Computed properties of C5Cl8F4N2O (C2/c)

This crystal was built from C5H8F4N2O (C2/c) by replacing H by Cl.

Method
The geometry is from r2SCAN+rVV10 (our DFT code, 500 eV cutoff) under symmetry constraints. Single-point runs followed with the hybrid HSE06 (our DFT code). Values from rVV10 (our DFT code) follow a separate relaxation.

Computing times, on virtual CPUs of a shared AMD EPYC server
Method | k-points | One run
r2SCAN+rVV10 (our DFT code) | 2×2×3 | 56 s on 2 CPUs
rVV10 (our DFT code) | 2×2×3 | 35 s on 2 CPUs
Hartree-Fock (VASP) | 1×1×2 | not given
HSE06 (our DFT code) | 1×1×2 | 30 s on 2 CPUs
One run is the wall time to compute the 40-atom cell from scratch, at fixed geometry with those k-points, plus any analysis of its bands, orbitals and charges, which differs between methods.

An atom moved by 1.1 Å as the cell relaxed, so its bonds may not be those that it was built with. The cell's proportions changed by 23% as it relaxed. The formation energy's elemental references include diamond-cubic C.

Structure
Monoclinic, C2/c (No. 15), with a = 12.373 Å, b = 13.677 Å, c = 8.056 Å, β = 94.1°
Cl 8f (0.1122, 0.1078, 0.523), 8f (0.2027, 0.1138, 0.215), 8f (0.0965, 0.3383, 0.497), 8f (0.4068, 0.2689, 0.067)
C 8f (0.0791, 0.1313, 0.308), 4e (0, 0.2222, 1/4), 8f (0.0266, 0.2890, 0.093)
N 8f (0.0919, 0.3786, 0.150)
O 4e (0, 0.0638, 1/4)
F 8f (0.1040, 0.4320, 0.006), 8f (0.1972, 0.3435, 0.185)

Properties
Band gap (eV): r2SCAN+rVV10 gives 4.48, HSE06 gives 5.73, rVV10 gives 3.68
Formation energy (eV/atom): r2SCAN+rVV10 gives −0.202, rVV10 gives −0.179
Volume per atom (Å³): r2SCAN+rVV10 gives 17.00, rVV10 gives 17.03
Harmonic-mean electron mass (m_e): r2SCAN+rVV10 gives 2.092, rVV10 gives 2.003

In r2SCAN+rVV10 the gap is nearly direct; the valence edge is mainly Cl p. Hartree-Fock typically makes a semiconductor's gap 5.9 eV too wide. Hartree-Fock in the program VASP disagrees on the band gap, giving 13.96 eV.

Stability
At 0 K, r2SCAN+rVV10 finds it unstable, with imaginary vibration at the zone centre (down to 33i cm⁻¹).